Triclinic SrAs2Se3S from first principles

This crystal was modelled from SrAs2S4 (P1) by replacing 75% of the S by Se in an ordered pattern.

How was it computed?
r2SCAN: meta-GGA DFT (our DFT code), gave the structure
G0W0@HSE06: many-body GW (VASP), at the r2SCAN geometry
PBEsol: plane-wave DFT (our DFT code), relaxed for itself

Computing times, on virtual CPUs of a shared AMD EPYC server
Method | k-points | One run
r2SCAN (our DFT code) | 5×5×4 | 1.7 min on 1 CPU
PBEsol (our DFT code) | 5×5×4 | 64 s on 1 CPU
MS-PBEl (VASP) | 5×5×4 | not given
DD-RSH-CAM (VASP) | 3×3×3 | not given
HSE06 (our DFT code) | 3×3×3 | 75 s on 1 CPU
G0W0@HSE06 (VASP) | 2×2×2 | not given
evGW0@r2SCAN (VASP) | 2×2×2 | not given
One run is the wall time to compute the 7-atom cell from scratch, at fixed geometry with those k-points, plus any analysis of its bands, orbitals and charges, which differs between methods. One run of DD-RSH-CAM (VASP) leaves out the run for its permittivity.

The G0W0@HSE06 k-mesh misses a band edge, which was reached by a step of 0.33 eV along the r2SCAN bands. The formation energy's elemental references include the S8 molecule.

Where are the atoms?
Triclinic, P1 (No. 1), with a = 5.776 Å, b = 6.132 Å, c = 6.268 Å, α = 105.3°, β = 90.6°, γ = 107.9°
Se (0.006, 0.905, 0.483), (0.368, 0.485, 0.398), (0.816, 0.456, 0.925)
S (0.472, 0.940, 0.095)
As (0.432, 0.905, 0.433), (0.775, 0.467, 0.294)
Sr (0.000, 0.025, 0.012)

What does the calculation predict?
Method | Band gap (eV) | Formation energy (eV/atom) | Volume per atom (Å³) | Mean static permittivity
r2SCAN | 1.33 | −0.752 | 28.96 | 16.6
G0W0@HSE06 | 2.29 | n/a | n/a | n/a
PBEsol | 0.85 | −0.630 | 27.27 | n/a

In r2SCAN the gap is indirect; the valence edge is mainly Se p and S p; the conduction edge is mainly As p and Se p. The self-consistent evGW0@r2SCAN in the program VASP gives a band gap of 2.24 eV.

What is known of its stability?
At 0 K, r2SCAN finds no imaginary vibration at the zone centre, though the machine-learned potential PET-OMAD-S finds almost no stiffness against one strain. Its r2SCAN energy of mixing from SrAs2S4 and SrAs2Se4 in the P1 structure is −11 meV/atom.